Relaxed structures: CaTe

Films of CaTe with (110) faces were cut to different thicknesses. Each has the bulk's composition, and bare surfaces. The in-plane lattice was held at the bulk's, and all atoms relaxed.

The (110) surface of CaTe (Fm-3m), 4.5 Å film, relaxed in PBEsol (GPAW):
4
Lattice="4.4529 0 0 0 6.2973 0 0 0 15.2272" pbc="T T F"
Te 2.226 0 6.328
Ca 2.226 3.149 6.901
Ca 0 0 8.326
Te 0 3.149 8.899

The (110) surface of CaTe (Fm-3m), 6.7 Å film, relaxed in PBEsol (GPAW):
6
Lattice="4.4529 0 0 0 6.2973 0 0 0 17.4543" pbc="T T F"
Te 2.226 0 6.447
Ca 2.226 3.149 6.656
Ca 0 0 8.727
Te 0 3.149 8.727
Ca 2.226 3.149 10.798
Te 2.226 0 11.007

The (110) surface of CaTe (Fm-3m), 8.9 Å film, relaxed in PBEsol (GPAW):
8
Lattice="4.4529 0 0 0 6.2973 0 0 0 19.6815" pbc="T T F"
Te 2.226 0 6.377
Ca 2.226 3.149 6.775
Ca 0 0 8.512
Te 0 3.149 8.814
Te 2.226 0 10.867
Ca 2.226 3.149 11.169
Ca 0 0 12.907
Te 0 3.149 13.304

The (110) surface of CaTe (Fm-3m), 11.1 Å film, relaxed in PBEsol (GPAW):
10
Lattice="4.4529 0 0 0 6.2973 0 0 0 21.9087" pbc="T T F"
Te 2.226 0 6.42
Ca 2.226 3.149 6.704
Ca 0 0 8.62
Te 0 3.149 8.748
Te 2.226 0 10.954
Ca 2.226 3.149 10.954
Te 0 3.149 13.16
Ca 0 0 13.288
Ca 2.226 3.149 15.205
Te 2.226 0 15.488
